Relaxed structures: Ca3NSb

In Ca3NSb, one Sb atom in 7 was replaced by Sn or Te. All runs used one cell of 35 atoms, in which the atoms and the lattice relaxed.

Sn substituting for Sb in Ca3NSb (Pm-3m), 1 in 7, relaxed in PBE (VASP):
{"group": "R-3", "cell": {"a": 18.258, "c": 8.438}, "sites": [["Ca", "9e", 0, 0.5, 0], ["Ca", "18f", 0.0236, 0.905, 0.332], ["Ca", "18f", 0.0237, 0.4047, 0.3338], ["Ca", "18f", 0.0709, 0.2131, 0.0003], ["N", "3b", 0, 0, 0.5], ["N", "18f", 0.0478, 0.809, 0.167], ["Sb", "18f", 0.0478, 0.8091, 0.6656], ["Sn", "3a", 0, 0, 0]]}

Te substituting for Sb in Ca3NSb (Pm-3m), 1 in 7, relaxed in PBE (VASP):
{"group": "R-3", "cell": {"a": 18.228, "c": 8.441}, "sites": [["Ca", "9e", 0, 0.5, 0], ["Ca", "18f", 0.024, 0.4045, 0.3322], ["Ca", "18f", 0.0242, 0.9036, 0.3369], ["Ca", "18f", 0.0726, 0.2174, 0.9995], ["N", "3b", 0, 0, 0.5], ["N", "18f", 0.0474, 0.8102, 0.1663], ["Sb", "18f", 0.0473, 0.81, 0.6681], ["Te", "3a", 0, 0, 0]]}
